Ca2Ir4ZnPb3 (P-4m2)

Ca2Ir4ZnPb3 was derived from Ca2Ir4ZnGe3 (P-4m2) by replacing Ge by Pb.

We optimised the atoms and lattice with plane-wave r2SCAN in our DFT code, keeping the symmetry. For comparison we relaxed it with the hybrid HSE06 (our DFT code), PBEsol (our DFT code) and the machine-learned potential PET-OMAD-S.

Computing times, on virtual CPUs of a shared AMD EPYC server
Method | k-points | One run
r2SCAN (our DFT code) | 8×8×3 | 1.9 min on 1 CPU
PBEsol (our DFT code) | 8×8×3 | 68 s on 1 CPU
r2SCAN+rVV10 (VASP) | 8×8×3 | not given
TM (VASP) | 8×8×3 | not given
HSE06 (our DFT code) | 8×8×3 | 1.7 min on 8 CPUs
PET-OMAD-S | n/a | under 1 s on 1 CPU
One run is the wall time to compute the 10-atom cell from scratch, at fixed geometry with those k-points, plus any analysis of its bands, orbitals and charges, which differs between methods.

A machine-learned potential finds that this structure, once disturbed, distorts and gains at least 23 meV per atom. HSE06 tends to make a metal's bands too wide and its moments too large, so a GGA is often nearer to measurement. The density of states is a broadened average over interpolated bands, and can be 20% or more from the value at the Fermi level itself.

The crystal is tetragonal, P-4m2 (No. 115), with a = 4.271 Å, c = 11.796 Å. Its sites are Ca 2g (0, 1/2, 0.2641); Zn 1c (1/2, 1/2, 1/2); Pb 1d (0, 0, 1/2), 2g (1/2, 0, 0.1375); Ir 1a (0, 0, 0), 1b (1/2, 1/2, 0), 2g (1/2, 0, 0.3639).

Formation energy (eV/atom): r2SCAN gives −0.141, HSE06 gives −0.147, PBEsol gives −0.025, PET-OMAD-S gives −0.018
Volume per atom (Å³): r2SCAN gives 21.51, HSE06 gives 21.49, PBEsol gives 21.06, PET-OMAD-S gives 20.95
Density of states at E_F (states/eV per atom): r2SCAN gives 0.48, HSE06 gives 0.38, PBEsol gives 0.53

It has no band gap in r2SCAN. It has none in HSE06 either.

At 0 K, r2SCAN finds a vibration that is very soft or unstable.